Relaxed structures from a DFT study of Sc on Al's site in AlN (P63mc)

They can include metastable forms and reference structures, such as a clean host or a free molecule. Learned potentials proposed many of the starting structures, and made any amorphous part.

A periodic cell (Al31N32Sc), relaxed in HSE06:
64
Lattice="7.7677 2.6908 -4.9791 -1.5535 8.0724 -4.9791 7.7677 2.6908 4.9791" pbc="T T T"
N 4.659 9.875 -8.052
N 7.771 9.868 -8.049
Al 3.113 8.969 -7.459
Al 6.212 8.978 -7.464
N 4.669 6.273 -5.559
N 7.764 6.424 -5.611
N 3.139 8.965 -5.563
N 6.208 8.999 -5.568
N 9.337 8.987 -5.564
N 10.866 11.636 -5.564
Sc 7.766 4.484 -5.035
Al 0.031 7.148 -4.973
Al 3.112 7.172 -4.979
Al 6.203 7.217 -4.975
Al 9.326 7.209 -4.974
Al 4.666 9.872 -4.969
Al 7.773 9.859 -4.976
Al 10.877 9.864 -4.967
Al 12.401 12.535 -4.974
N 1.564 4.492 -3.079
N 4.658 4.484 -3.071
N 10.874 4.48 -3.07
N 3.107 7.175 -3.081
N 6.212 7.177 -3.07
N 9.312 7.172 -3.073
N 12.406 7.185 -3.084
N 7.769 9.849 -3.084
N 4.658 9.853 -3.08
N 10.871 9.868 -3.067
N 13.962 9.88 -3.083
N 7.766 4.485 -2.97
Al -0.005 3.632 -2.508
Al 3.105 3.586 -2.482
Al 6.204 3.587 -2.45
Al 1.56 6.281 -2.481
Al 4.658 6.279 -2.489
Al 7.762 6.287 -2.45
Al 10.865 6.275 -2.484
Al 3.107 8.962 -2.481
Al 6.214 8.971 -2.482
Al 9.323 8.963 -2.48
Al 12.424 8.971 -2.481
Al 9.328 3.583 -2.448
N 1.682 0.822 -0.632
N 3.097 3.58 -0.581
N 6.199 3.593 -0.552
N 9.326 3.584 -0.55
N 13.853 6.208 -0.631
N 4.657 6.28 -0.59
N 7.755 6.289 -0.552
N 10.845 6.269 -0.588
N 9.34 8.943 -0.584
N 6.215 8.981 -0.581
Al 3.146 1.779 0.005
Al 4.644 4.492 0.005
Al 7.764 4.487 0.018
Al 10.883 4.483 0.003
Al 6.198 7.185 0.006
Al 9.318 7.167 0.01
Al 12.386 7.163 0.004
N 10.89 4.491 1.895
N 7.764 4.486 1.959
Al 6.173 3.569 2.471
Al 9.357 3.566 2.47

A periodic cell (Al31N32Sc, charge -1, net moment 1 μB), relaxed in HSE06:
64
Lattice="7.7677 2.6908 -4.9791 -1.5535 8.0724 -4.9791 7.7677 2.6908 4.9791" pbc="T T T"
N 4.644 9.873 -8.043
N 7.77 9.864 -8.041
Al 6.199 8.983 -7.461
Al 3.095 8.979 -7.435
N 7.708 6.49 -5.672
N 4.643 6.286 -5.557
N 6.182 9.013 -5.567
N 10.875 11.623 -5.552
N 9.337 8.946 -5.548
N 3.096 8.989 -5.538
Sc 7.877 4.55 -5.015
Al 3.09 7.192 -4.968
Al 6.18 7.227 -4.983
Al 7.776 9.835 -4.984
Al 10.865 9.848 -4.96
Al 4.636 9.878 -4.959
Al 12.403 12.549 -4.968
Al 9.315 7.096 -4.946
N 1.562 4.491 -3.092
N 4.66 4.49 -3.082
N 3.105 7.17 -3.069
N 6.214 7.175 -3.072
N 12.409 7.189 -3.075
N 7.766 9.835 -3.1
N 4.662 9.856 -3.068
N 10.865 9.877 -3.058
N 13.943 9.89 -3.1
N 10.897 4.473 -3.024
N 9.32 7.192 -3.032
N 7.749 4.47 -2.901
Al 3.111 3.592 -2.495
Al 1.559 6.266 -2.461
Al 4.66 6.275 -2.489
Al 7.775 6.277 -2.452
Al 10.865 6.273 -2.473
Al 3.118 8.956 -2.467
Al 6.217 8.97 -2.482
Al 9.32 8.972 -2.471
Al 12.416 8.977 -2.476
Al 6.193 3.585 -2.444
Al 9.329 3.592 -2.444
N 1.705 0.75 -0.69
N 3.15 3.614 -0.62
N 13.857 6.211 -0.617
N 4.659 6.284 -0.59
N 10.852 6.267 -0.58
N 9.339 8.94 -0.576
N 6.21 8.971 -0.582
N 6.198 3.592 -0.541
N 9.333 3.571 -0.543
N 7.755 6.289 -0.547
Al 3.04 1.832 0.037
Al 4.655 4.5 0.008
Al 7.766 4.48 0.007
Al 10.891 4.476 -0.001
Al 6.194 7.185 -0.001
Al 9.323 7.167 0.004
Al 12.404 7.168 0
Al 7.794 9.825 0.005
N 7.764 4.489 1.944
N 10.887 4.494 1.884
Al 9.354 3.554 2.446
Al 7.747 6.33 2.447
Al 6.184 3.576 2.498

A periodic cell (Al31N32Sc, charge +1, net moment 1 μB), relaxed in HSE06:
64
Lattice="7.7677 2.6908 -4.9791 -1.5535 8.0724 -4.9791 7.7677 2.6908 4.9791" pbc="T T T"
N 4.666 9.876 -8.038
N 7.779 9.869 -8.046
Al 6.229 8.977 -7.455
Al 3.111 8.97 -7.449
N 4.681 6.277 -5.556
N 7.774 6.409 -5.599
N 3.136 8.971 -5.557
N 6.216 8.995 -5.562
N 9.34 8.992 -5.562
N 10.865 11.648 -5.57
Sc 7.739 4.472 -5.074
Al 0.043 7.151 -4.963
Al 3.114 7.182 -4.973
Al 6.211 7.222 -4.96
Al 9.336 7.21 -4.966
Al 4.671 9.866 -4.977
Al 7.778 9.865 -4.973
Al 10.88 9.856 -4.959
Al 4.556 4.519 -4.937
Al 12.42 12.452 -4.931
N 1.571 4.496 -3.081
N 4.665 4.487 -3.059
N 10.878 4.483 -3.069
N 3.116 7.176 -3.077
N 6.219 7.181 -3.064
N 9.318 7.177 -3.07
N 12.406 7.191 -3.081
N 4.664 9.849 -3.077
N 7.777 9.857 -3.08
N 10.879 9.874 -3.065
N 13.974 9.881 -3.079
N 7.757 4.48 -3.011
Al 0.007 3.642 -2.506
Al 3.104 3.586 -2.472
Al 9.328 3.586 -2.464
Al 1.568 6.286 -2.479
Al 4.667 6.29 -2.479
Al 7.769 6.284 -2.465
Al 10.862 6.275 -2.493
Al 3.105 8.961 -2.492
Al 6.23 8.971 -2.481
Al 9.329 8.968 -2.479
Al 12.432 8.982 -2.482
Al 6.209 3.588 -2.435
N 13.735 6.132 -0.673
N 1.665 0.838 -0.621
N 3.106 3.588 -0.576
N 9.324 3.588 -0.559
N 4.666 6.288 -0.583
N 7.766 6.282 -0.561
N 10.849 6.265 -0.593
N 6.229 8.981 -0.577
N 9.348 8.952 -0.584
N 6.209 3.596 -0.537
Al 3.143 1.791 0.011
Al 4.646 4.5 -0.002
Al 7.777 4.491 0.02
Al 10.873 4.482 0.008
Al 6.215 7.178 0.008
Al 9.313 7.178 0.01
N 10.895 4.495 1.897
N 7.77 4.49 1.979
Al 6.179 3.574 2.372
Al 9.37 3.567 2.473

A periodic cell (Al31N32Sc, charge +2), relaxed in HSE06:
64
Lattice="7.7677 2.6908 -4.9791 -1.5535 8.0724 -4.9791 7.7677 2.6908 4.9791" pbc="T T T"
N 7.763 9.822 -8.071
N 4.637 9.771 -7.868
Al 6.229 8.932 -7.426
N 7.78 6.541 -5.666
N 6.24 8.989 -5.557
N 9.373 9.033 -5.579
Sc 7.918 4.568 -5.513
N 4.692 6.258 -5.54
N 3.128 8.938 -5.539
N 10.956 11.739 -5.537
Al 3.108 7.155 -4.967
Al 6.204 7.222 -4.968
Al 9.334 7.257 -4.973
Al 4.676 9.778 -5.02
Al 7.79 9.863 -5.01
Al 10.892 9.926 -4.95
Al 4.647 4.557 -4.755
Al 12.495 12.519 -4.76
N 6.406 3.705 -4.601
N 7.482 4.326 -3.321
N 1.557 4.502 -3.139
N 10.838 4.476 -3.06
N 9.287 7.119 -3.081
N 3.095 7.211 -3.074
N 6.17 7.199 -3.073
N 12.381 7.193 -3.118
N 7.773 9.824 -3.122
N 10.857 9.834 -3.06
N 4.656 9.859 -3.099
N 13.949 9.867 -3.121
N 4.552 4.522 -2.874
Al 9.306 3.514 -2.564
Al -0.009 3.728 -2.563
Al 7.688 6.287 -2.57
Al 3.027 3.563 -2.46
Al 1.578 6.285 -2.496
Al 10.873 6.27 -2.477
Al 9.316 8.927 -2.493
Al 3.111 8.989 -2.463
Al 6.207 8.995 -2.479
Al 12.422 8.96 -2.472
Al 6.056 3.504 -2.392
Al 4.617 6.334 -2.439
Al 10.84 11.595 -2.437
N 1.786 0.766 -0.68
N 7.776 6.253 -0.652
N 3.051 3.559 -0.571
N 9.324 3.612 -0.643
N 4.652 6.334 -0.57
N 10.974 6.298 -0.573
N 9.357 8.919 -0.608
N 6.221 9.003 -0.577
N 6.209 3.604 -0.394
Al 4.551 4.554 -0.063
Al 3.17 1.772 0.026
Al 7.844 4.524 -0.017
Al 10.923 4.508 -0.024
Al 6.213 7.19 -0.027
Al 9.365 7.159 -0.045
Al 7.825 9.809 -0.01
Al 6.181 3.595 1.801
N 10.903 4.484 1.863
N 7.797 4.499 2.035
Al 9.446 3.5 2.421

A periodic cell (Al31N32Sc, charge -2, net moment 2 μB), relaxed in HSE06:
64
Lattice="7.7677 2.6908 -4.9791 -1.5535 8.0724 -4.9791 7.7677 2.6908 4.9791" pbc="T T T"
N 7.771 9.846 -8.011
N 4.658 9.865 -8.038
Al 3.106 8.976 -7.43
Al 6.207 8.964 -7.437
N 7.652 6.588 -5.625
N 10.887 11.619 -5.551
N 4.629 6.288 -5.538
N 3.098 8.992 -5.535
N 6.164 9.041 -5.547
N 9.346 8.954 -5.532
Sc 7.944 4.588 -5.153
Al 4.64 4.471 -4.961
Al 9.313 7.082 -4.95
Al 3.074 7.193 -4.962
Al 7.775 9.843 -4.968
Al 4.624 9.899 -4.955
Al 12.414 12.553 -4.959
Al 6.138 7.261 -4.943
Al 10.874 9.849 -4.946
N 1.568 4.508 -3.1
N 4.64 4.481 -3.066
N 3.1 7.17 -3.061
N 12.409 7.194 -3.061
N 4.654 9.853 -3.063
N 7.764 9.861 -3.086
N 13.97 9.871 -3.08
N 10.897 4.474 -3.023
N 6.197 7.187 -3.042
N 9.318 7.197 -3.031
N 10.877 9.872 -3.045
N 7.757 4.478 -2.943
Al 0.043 3.602 -2.464
Al 6.205 3.595 -2.473
Al 9.317 3.596 -2.465
Al 4.652 6.267 -2.474
Al 7.772 6.269 -2.471
Al 10.86 6.275 -2.477
Al 3.114 8.955 -2.464
Al 6.221 8.986 -2.466
Al 9.312 8.98 -2.466
Al 12.434 8.977 -2.457
Al 3.065 3.558 -2.449
Al 1.559 6.262 -2.443
N 1.757 0.65 -0.645
N 3.194 3.643 -0.581
N 6.202 3.6 -0.564
N 9.338 3.572 -0.555
N 13.856 6.208 -0.615
N 4.667 6.292 -0.575
N 7.761 6.28 -0.555
N 10.86 6.258 -0.584
N 9.349 8.91 -0.574
N 6.21 8.957 -0.566
Al 3.018 1.841 0.03
Al 4.684 4.515 0.025
Al 7.766 4.471 0.005
Al 10.898 4.469 -0.005
Al 9.331 7.149 0.006
Al 6.21 7.174 0.02
Al 7.802 9.77 0.042
N 7.724 4.459 1.923
N 10.915 4.48 1.87
Al 6.17 3.569 2.505
Al 9.359 3.62 2.511

A periodic cell (Al31N32Sc, charge -4, net moment 2 μB), relaxed in HSE06:
64
Lattice="7.7677 2.6908 -4.9791 -1.5535 8.0724 -4.9791 7.7677 2.6908 4.9791" pbc="T T T"
N 4.623 9.844 -7.979
N 7.792 9.685 -7.823
Al 6.183 8.941 -7.41
Al 3.039 8.986 -7.407
N 7.705 6.437 -5.646
N 4.613 6.305 -5.529
N 9.404 8.901 -5.5
N 3.056 8.984 -5.5
N 6.136 8.974 -5.532
N 10.974 11.622 -5.5
Al 7.787 9.804 -5.094
Al 4.637 4.495 -4.968
Al 6.193 7.189 -4.968
Sc 8.006 4.346 -4.882
Al 9.31 7.039 -4.918
Al 3.046 7.21 -4.924
Al -0.045 7.393 -4.852
Al 4.606 9.859 -4.937
Al 10.894 9.854 -4.92
Al 12.54 12.633 -4.918
N 7.764 9.8 -3.214
N 1.574 4.448 -3.061
N 4.655 4.486 -3.066
N 6.21 7.179 -3.066
N 12.4 7.229 -3.079
N 4.702 9.866 -3.061
N 13.92 9.863 -3.079
N 3.121 7.167 -3.023
N 9.322 7.219 -3
N 10.849 9.881 -3.019
N 11.043 4.552 -2.844
Al 9.371 3.558 -2.666
N 7.703 4.522 -2.677
Al 3.11 3.544 -2.48
Al 4.678 6.268 -2.463
Al 6.253 8.988 -2.479
Al 6.185 3.564 -2.424
Al 1.594 6.201 -2.396
Al 7.773 6.315 -2.424
Al 10.883 6.318 -2.431
Al 3.194 8.971 -2.396
Al 9.273 9.019 -2.428
Al 12.398 8.986 -2.447
N 1.71 0.805 -1.067
N 13.812 6.252 -0.667
N 3.142 3.572 -0.601
N 9.373 3.557 -0.568
N 4.676 6.269 -0.57
N 10.83 6.342 -0.554
N 6.245 8.946 -0.6
N 6.151 3.557 -0.534
N 7.762 6.347 -0.534
N 9.282 9.005 -0.521
Al 7.766 4.485 -0.183
Al 10.937 4.497 -0.115
Al 4.631 4.476 0.019
Al 6.206 7.205 0.019
Al 9.299 7.226 0.042
Al 2.896 1.723 0.127
N 7.71 4.517 1.769
N 10.929 4.52 1.765
Al 9.321 3.587 2.166
Al 6.196 3.607 2.47
Al 7.741 6.284 2.47

A periodic cell (Al31N32Sc, charge -3, net moment 1 μB), relaxed in HSE06:
64
Lattice="7.7677 2.6908 -4.9791 -1.5535 8.0724 -4.9791 7.7677 2.6908 4.9791" pbc="T T T"
N 4.636 9.856 -7.993
N 7.8 9.73 -7.88
Al 3.056 8.984 -7.411
Al 6.199 8.956 -7.419
N 7.749 6.427 -5.61
N 4.643 6.288 -5.526
N 9.393 8.934 -5.517
N 3.072 8.979 -5.504
N 6.156 8.974 -5.542
N 10.941 11.615 -5.516
Al 7.781 9.827 -5.081
Sc 7.966 4.368 -4.999
Al 4.642 4.479 -4.953
Al 6.209 7.193 -4.954
Al 9.324 7.126 -4.923
Al 3.074 7.194 -4.937
Al -0.038 7.35 -4.876
Al 4.62 9.855 -4.937
Al 10.893 9.855 -4.92
Al 12.473 12.579 -4.923
N 7.767 9.798 -3.202
N 1.574 4.459 -3.057
N 4.638 4.484 -3.053
N 6.202 7.194 -3.053
N 12.404 7.213 -3.062
N 4.694 9.861 -3.057
N 13.937 9.868 -3.062
N 3.124 7.165 -3.035
N 9.317 7.2 -3.015
N 10.858 9.875 -3.019
N 11.01 4.524 -2.9
Al 9.304 3.598 -2.683
N 7.662 4.546 -2.732
Al 3.102 3.547 -2.472
Al -0.013 3.607 -2.498
Al 4.676 6.269 -2.458
Al 6.246 8.992 -2.472
Al 6.173 3.578 -2.419
Al 1.593 6.226 -2.418
Al 7.754 6.318 -2.418
Al 10.878 6.298 -2.44
Al 3.172 8.961 -2.417
Al 9.282 9.005 -2.432
Al 12.409 8.98 -2.443
N 1.757 0.778 -1.036
N 3.117 3.571 -0.578
N 9.346 3.573 -0.574
N 13.842 6.22 -0.631
N 4.675 6.269 -0.557
N 10.841 6.326 -0.563
N 6.232 8.967 -0.578
N 6.155 3.559 -0.523
N 7.762 6.343 -0.523
N 9.295 8.993 -0.526
Al 7.756 4.491 -0.132
Al 10.915 4.492 -0.102
Al 4.632 4.472 0.032
Al 6.209 7.205 0.032
Al 9.31 7.214 0.042
Al 2.937 1.737 0.104
N 7.722 4.511 1.831
N 10.932 4.518 1.777
Al 9.344 3.574 2.191
Al 6.191 3.588 2.481

A periodic cell (Al31N32Sc), relaxed in DD-RSH-CAM:
64
Lattice="7.7677 2.6908 -4.9791 -1.5535 8.0724 -4.9791 7.7677 2.6908 4.9791" pbc="T T T"
N 4.659 9.875 -8.053
N 7.771 9.869 -8.05
Al 3.113 8.969 -7.459
Al 6.212 8.979 -7.464
N 4.67 6.272 -5.559
N 7.764 6.425 -5.611
N 3.14 8.964 -5.563
N 6.208 8.999 -5.568
N 9.337 8.988 -5.565
N 10.865 11.635 -5.564
Sc 7.766 4.484 -5.033
Al 3.112 7.171 -4.979
Al 6.204 7.218 -4.976
Al 9.326 7.211 -4.976
Al 4.666 9.871 -4.969
Al 7.773 9.86 -4.975
Al 10.876 9.865 -4.968
Al 12.399 12.535 -4.975
N 1.564 4.493 -3.08
N 4.658 4.484 -3.071
N 10.874 4.48 -3.071
N 3.107 7.175 -3.082
N 6.212 7.177 -3.071
N 9.312 7.171 -3.074
N 12.405 7.185 -3.084
N 7.769 9.849 -3.084
N 4.658 9.853 -3.08
N 10.871 9.867 -3.068
N 13.961 9.88 -3.084
N 7.766 4.486 -2.967
Al -0.005 3.634 -2.508
Al 3.105 3.586 -2.483
Al 1.56 6.282 -2.481
Al 4.658 6.279 -2.489
Al 10.864 6.275 -2.484
Al 3.107 8.961 -2.481
Al 6.214 8.971 -2.482
Al 9.323 8.963 -2.48
Al 12.424 8.971 -2.482
Al 6.204 3.587 -2.448
Al 9.328 3.583 -2.445
Al 7.762 6.287 -2.448
N 1.683 0.821 -0.632
N 3.097 3.58 -0.581
N 6.199 3.592 -0.55
N 13.852 6.207 -0.632
N 4.657 6.28 -0.59
N 7.755 6.29 -0.55
N 10.844 6.268 -0.589
N 9.341 8.942 -0.585
N 6.215 8.981 -0.581
N 9.326 3.585 -0.549
Al 3.147 1.777 0.004
Al 4.644 4.492 0.005
Al 7.764 4.487 0.019
Al 10.883 4.483 0.004
Al 6.198 7.186 0.006
Al 9.319 7.167 0.01
Al 12.385 7.162 0.003
Al 7.801 9.838 0.004
N 10.89 4.491 1.895
N 7.763 4.487 1.962
Al 6.171 3.568 2.472
Al 9.359 3.565 2.47

A periodic cell (Al31N32Sc, charge -1, net moment 1 μB), relaxed in DD-RSH-CAM:
64
Lattice="7.7677 2.6908 -4.9791 -1.5535 8.0724 -4.9791 7.7677 2.6908 4.9791" pbc="T T T"
N 4.644 9.874 -8.044
N 7.769 9.864 -8.041
Al 6.199 8.984 -7.461
Al 3.095 8.978 -7.435
N 7.705 6.489 -5.672
N 4.643 6.286 -5.559
N 6.182 9.014 -5.568
N 10.875 11.624 -5.552
N 9.336 8.947 -5.548
N 3.097 8.988 -5.539
Sc 7.878 4.551 -5.008
Al 3.091 7.192 -4.968
Al 6.18 7.229 -4.985
Al 7.775 9.836 -4.983
Al 10.865 9.848 -4.962
Al 4.636 9.878 -4.959
Al 12.403 12.549 -4.97
Al 9.315 7.095 -4.948
N 1.561 4.491 -3.092
N 4.661 4.49 -3.083
N 3.105 7.17 -3.069
N 6.214 7.175 -3.073
N 12.409 7.188 -3.075
N 7.766 9.835 -3.1
N 4.662 9.856 -3.069
N 10.865 9.877 -3.059
N 13.943 9.89 -3.1
N 10.897 4.472 -3.024
N 9.32 7.192 -3.032
N 7.749 4.47 -2.899
Al 3.112 3.593 -2.495
Al 1.559 6.266 -2.461
Al 4.66 6.275 -2.489
Al 10.864 6.272 -2.474
Al 3.118 8.956 -2.467
Al 6.216 8.971 -2.483
Al 9.32 8.971 -2.472
Al 12.416 8.977 -2.477
Al 6.193 3.585 -2.442
Al 9.329 3.592 -2.442
Al 7.775 6.278 -2.449
N 1.703 0.748 -0.69
N 3.152 3.615 -0.622
N 13.86 6.212 -0.618
N 4.659 6.285 -0.59
N 10.852 6.266 -0.58
N 9.339 8.938 -0.576
N 6.21 8.971 -0.583
N 6.198 3.592 -0.54
N 9.333 3.571 -0.542
N 7.756 6.29 -0.546
Al 3.038 1.832 0.036
Al 4.656 4.5 0.008
Al 7.766 4.48 0.008
Al 10.89 4.476 0
Al 6.194 7.185 0
Al 9.324 7.167 0.005
Al 12.405 7.167 -0.002
Al 7.795 9.823 0.004
N 7.765 4.489 1.945
N 10.886 4.494 1.885
Al 9.354 3.553 2.448
Al 7.747 6.331 2.449
Al 6.183 3.576 2.498

A periodic cell (Al31N32Sc, charge -2, net moment 2 μB), relaxed in DD-RSH-CAM:
64
Lattice="7.7677 2.6908 -4.9791 -1.5535 8.0724 -4.9791 7.7677 2.6908 4.9791" pbc="T T T"
N 7.771 9.848 -8.012
N 4.659 9.865 -8.04
Al 3.107 8.975 -7.432
Al 6.207 8.965 -7.438
N 7.652 6.585 -5.623
N 10.887 11.62 -5.552
N 4.631 6.288 -5.54
N 3.1 8.99 -5.537
N 6.165 9.04 -5.548
N 9.345 8.957 -5.534
Sc 7.946 4.589 -5.146
Al 3.076 7.192 -4.963
Al 7.774 9.846 -4.966
Al 4.625 9.896 -4.956
Al 12.414 12.553 -4.961
Al 9.313 7.085 -4.949
Al 6.141 7.261 -4.946
Al 10.874 9.849 -4.948
N 1.568 4.511 -3.101
N 4.639 4.48 -3.067
N 3.101 7.171 -3.061
N 12.408 7.193 -3.061
N 4.653 9.852 -3.064
N 7.765 9.862 -3.085
N 13.971 9.871 -3.079
N 10.897 4.473 -3.022
N 6.197 7.187 -3.044
N 9.317 7.197 -3.029
N 10.877 9.871 -3.047
N 7.755 4.478 -2.938
Al 0.047 3.6 -2.462
Al 6.203 3.594 -2.47
Al 9.316 3.597 -2.462
Al 4.652 6.267 -2.474
Al 7.772 6.269 -2.468
Al 10.859 6.275 -2.476
Al 3.114 8.954 -2.464
Al 6.221 8.985 -2.467
Al 9.313 8.98 -2.466
Al 12.434 8.976 -2.459
Al 3.061 3.556 -2.448
Al 1.559 6.264 -2.445
N 1.754 0.652 -0.643
N 3.193 3.643 -0.579
N 6.2 3.598 -0.563
N 9.337 3.574 -0.554
N 13.859 6.21 -0.616
N 4.668 6.292 -0.575
N 7.761 6.281 -0.554
N 10.86 6.258 -0.583
N 9.35 8.911 -0.575
N 6.211 8.956 -0.567
Al 3.02 1.84 0.03
Al 4.683 4.513 0.024
Al 7.763 4.471 0.004
Al 10.898 4.469 -0.004
Al 6.21 7.174 0.021
Al 9.332 7.151 0.007
Al 12.407 7.161 0.017
Al 7.804 9.772 0.04
N 7.72 4.457 1.92
N 10.917 4.478 1.869
Al 6.168 3.568 2.503
Al 9.359 3.624 2.513

A periodic cell (Al31N32Sc, charge +1, net moment 1 μB), relaxed in DD-RSH-CAM:
64
Lattice="7.7677 2.6908 -4.9791 -1.5535 8.0724 -4.9791 7.7677 2.6908 4.9791" pbc="T T T"
N 4.669 9.875 -8.039
N 7.78 9.868 -8.044
Al 3.111 8.969 -7.452
Al 6.23 8.977 -7.453
N 4.678 6.28 -5.555
N 7.773 6.409 -5.597
N 3.135 8.97 -5.562
N 6.221 8.995 -5.562
N 9.337 8.991 -5.563
N 10.869 11.649 -5.569
Sc 7.743 4.47 -5.069
Al 0.043 7.148 -4.962
Al 3.112 7.185 -4.972
Al 6.211 7.223 -4.961
Al 9.336 7.213 -4.967
Al 4.671 9.861 -4.982
Al 7.779 9.868 -4.97
Al 10.875 9.857 -4.962
Al 4.541 4.532 -4.927
Al 12.419 12.436 -4.926
N 1.568 4.494 -3.08
N 4.663 4.492 -3.057
N 10.878 4.484 -3.067
N 3.115 7.179 -3.078
N 6.218 7.186 -3.063
N 9.318 7.174 -3.07
N 12.407 7.19 -3.088
N 4.663 9.852 -3.085
N 7.777 9.856 -3.077
N 10.881 9.872 -3.066
N 13.974 9.881 -3.078
N 7.759 4.481 -3.005
Al 0.004 3.639 -2.503
Al 3.102 3.585 -2.472
Al 9.331 3.584 -2.459
Al 1.57 6.285 -2.48
Al 4.666 6.296 -2.476
Al 7.767 6.288 -2.462
Al 10.865 6.277 -2.493
Al 3.109 8.963 -2.491
Al 6.225 8.976 -2.48
Al 9.331 8.965 -2.48
Al 12.433 8.978 -2.482
Al 6.207 3.588 -2.436
N 13.72 6.128 -0.682
N 1.672 0.835 -0.618
N 3.103 3.587 -0.579
N 9.33 3.592 -0.557
N 4.664 6.291 -0.582
N 7.768 6.281 -0.56
N 10.855 6.269 -0.592
N 6.228 8.978 -0.575
N 9.348 8.952 -0.584
N 6.209 3.595 -0.539
Al 3.149 1.792 0.013
Al 4.643 4.501 -0.005
Al 7.778 4.49 0.016
Al 10.88 4.485 0.011
Al 6.217 7.173 0.01
Al 9.314 7.177 0.01
N 10.892 4.493 1.9
N 7.77 4.488 1.977
Al 6.18 3.574 2.347
Al 9.369 3.565 2.475

A periodic cell (Al31N32Sc, charge +2), relaxed in DD-RSH-CAM:
64
Lattice="7.7677 2.6908 -4.9791 -1.5535 8.0724 -4.9791 7.7677 2.6908 4.9791" pbc="T T T"
N 7.764 9.822 -8.071
N 4.636 9.77 -7.869
Al 6.229 8.933 -7.426
N 7.78 6.541 -5.666
N 6.24 8.988 -5.558
N 9.371 9.033 -5.578
Sc 7.918 4.567 -5.504
N 4.692 6.259 -5.539
N 3.129 8.938 -5.541
N 10.954 11.736 -5.536
Al 3.109 7.156 -4.966
Al 6.205 7.223 -4.969
Al 9.332 7.257 -4.975
Al 4.676 9.777 -5.023
Al 7.789 9.862 -5.007
Al 10.89 9.923 -4.95
Al 4.643 4.559 -4.752
Al 12.494 12.515 -4.757
N 6.401 3.703 -4.603
N 7.478 4.325 -3.319
N 1.555 4.501 -3.136
N 10.841 4.476 -3.062
N 9.288 7.122 -3.082
N 3.096 7.21 -3.073
N 6.169 7.201 -3.074
N 12.382 7.192 -3.123
N 7.774 9.825 -3.12
N 10.859 9.834 -3.06
N 4.656 9.86 -3.105
N 13.95 9.868 -3.119
N 4.55 4.521 -2.876
Al 9.316 3.509 -2.559
Al -0.009 3.729 -2.561
Al 7.688 6.298 -2.565
Al 3.027 3.564 -2.459
Al 1.579 6.284 -2.494
Al 10.874 6.27 -2.478
Al 9.318 8.928 -2.492
Al 3.114 8.989 -2.463
Al 6.206 8.997 -2.479
Al 12.423 8.958 -2.473
Al 6.055 3.504 -2.401
Al 4.618 6.333 -2.439
Al 10.842 11.594 -2.436
N 1.787 0.766 -0.681
N 3.051 3.56 -0.572
N 9.325 3.611 -0.641
N 4.651 6.333 -0.571
N 7.775 6.255 -0.65
N 10.97 6.298 -0.572
N 9.357 8.92 -0.607
N 6.221 9.003 -0.575
N 6.208 3.602 -0.396
Al 4.551 4.554 -0.064
Al 3.172 1.771 0.022
Al 7.844 4.525 -0.023
Al 10.924 4.508 -0.021
Al 6.21 7.19 -0.024
Al 9.363 7.162 -0.042
Al 7.826 9.81 -0.011
Al 6.181 3.594 1.79
N 10.904 4.483 1.866
N 7.795 4.498 2.033
Al 9.446 3.5 2.423

A periodic cell (Al31N32Sc, charge -4, net moment 2 μB), relaxed in DD-RSH-CAM:
64
Lattice="7.7677 2.6908 -4.9791 -1.5535 8.0724 -4.9791 7.7677 2.6908 4.9791" pbc="T T T"
N 4.625 9.845 -7.979
N 7.792 9.684 -7.822
Al 6.185 8.942 -7.409
Al 3.043 8.985 -7.41
N 7.705 6.438 -5.647
N 4.615 6.304 -5.531
N 9.402 8.904 -5.501
N 3.06 8.982 -5.503
N 6.138 8.975 -5.532
N 10.971 11.622 -5.501
Al 7.787 9.807 -5.089
Al 4.636 4.493 -4.97
Al 6.194 7.191 -4.97
Sc 8.003 4.348 -4.884
Al 9.311 7.042 -4.919
Al 3.046 7.21 -4.924
Al -0.042 7.391 -4.856
Al 4.607 9.859 -4.938
Al 10.893 9.855 -4.923
Al 12.538 12.631 -4.919
N 7.764 9.801 -3.21
N 1.574 4.45 -3.062
N 4.657 4.486 -3.068
N 6.211 7.177 -3.067
N 12.399 7.229 -3.08
N 4.701 9.865 -3.062
N 13.92 9.864 -3.08
N 3.121 7.166 -3.023
N 9.321 7.217 -3
N 10.85 9.88 -3.022
N 11.044 4.553 -2.843
Al 9.372 3.558 -2.662
N 7.702 4.522 -2.679
Al 3.11 3.546 -2.481
Al 4.678 6.268 -2.464
Al 6.252 8.986 -2.481
Al 6.186 3.565 -2.421
Al 1.591 6.203 -2.396
Al 7.773 6.313 -2.421
Al 10.883 6.317 -2.43
Al 3.191 8.973 -2.396
Al 9.275 9.016 -2.431
Al 12.398 8.986 -2.449
N 1.706 0.808 -1.064
N 13.812 6.251 -0.668
N 3.143 3.576 -0.603
N 9.37 3.558 -0.564
N 4.677 6.269 -0.571
N 10.831 6.34 -0.553
N 6.242 8.944 -0.603
N 6.152 3.558 -0.533
N 7.762 6.346 -0.533
N 9.286 9.002 -0.524
Al 7.765 4.486 -0.176
Al 10.935 4.497 -0.11
Al 4.631 4.476 0.019
Al 6.207 7.204 0.019
Al 9.3 7.224 0.041
Al 2.899 1.722 0.123
N 7.71 4.517 1.776
N 10.929 4.52 1.769
Al 9.322 3.587 2.174
Al 6.192 3.606 2.47
Al 7.74 6.288 2.47
